Relaxed structures: W3MoSi8

A uniaxial stress strained W3MoSi8 along [001]. Positive strain is tensile. Indices refer to the conventional cell of the ordered crystal (P2/m). On the tetragonal axes of the simpler crystal in which Mo and W aren't told apart, [001] is of the type <331>. The atoms and the rest of the lattice relaxed, so that the only stress is the imposed one.

W3MoSi8 (P2/m), +0.8% uniaxial strain along [001], relaxed in PBEsol (VASP):
{"group": "P2/m", "cell": {"a": 4.511, "b": 4.524, "c": 7.899, "beta": 90.16}, "sites": [["Mo", "1g", 0.5, 0, 0.5], ["Si", "2m", 0.0023, 0, 0.667], ["Si", "2m", 0.4982, 0, 0.832], ["Si", "2n", 0.2479, 0.5, 0.0828], ["Si", "2n", 0.2524, 0.5, 0.4179], ["W", "1a", 0, 0, 0], ["W", "2n", 0.2501, 0.5, 0.7497]]}

W3MoSi8 (P2/m), +1.6% uniaxial strain along [001], relaxed in PBEsol (VASP):
{"group": "P2/m", "cell": {"a": 4.506, "b": 4.52, "c": 7.961, "beta": 90.19}, "sites": [["Mo", "1g", 0.5, 0, 0.5], ["Si", "2m", 0.0023, 0, 0.6671], ["Si", "2m", 0.4982, 0, 0.832], ["Si", "2n", 0.2478, 0.5, 0.0827], ["Si", "2n", 0.2524, 0.5, 0.418], ["W", "1a", 0, 0, 0], ["W", "2n", 0.2501, 0.5, 0.7497]]}

W3MoSi8 (P2/m), +2.4% uniaxial strain along [001], relaxed in PBEsol (VASP):
{"group": "P2/m", "cell": {"a": 4.5, "b": 4.515, "c": 8.024, "beta": 90.22}, "sites": [["Mo", "1g", 0.5, 0, 0.5], ["Si", "2m", 0.0023, 0, 0.6672], ["Si", "2m", 0.498, 0, 0.8319], ["Si", "2n", 0.2477, 0.5, 0.0826], ["Si", "2n", 0.2525, 0.5, 0.4181], ["W", "1a", 0, 0, 0], ["W", "2n", 0.2501, 0.5, 0.7497]]}

W3MoSi8 (P2/m), +2.4% uniaxial strain along [001], other dimensions held, relaxed in PBEsol (VASP):
{"group": "P2/m", "cell": {"a": 4.517, "b": 4.53, "c": 8.024, "beta": 90.16}, "sites": [["Mo", "1g", 0.5, 0, 0.5], ["Si", "2m", 0.0026, 0, 0.6673], ["Si", "2m", 0.4978, 0, 0.8319], ["Si", "2n", 0.2475, 0.5, 0.0826], ["Si", "2n", 0.2527, 0.5, 0.4181], ["W", "1a", 0, 0, 0], ["W", "2n", 0.2501, 0.5, 0.7497]]}
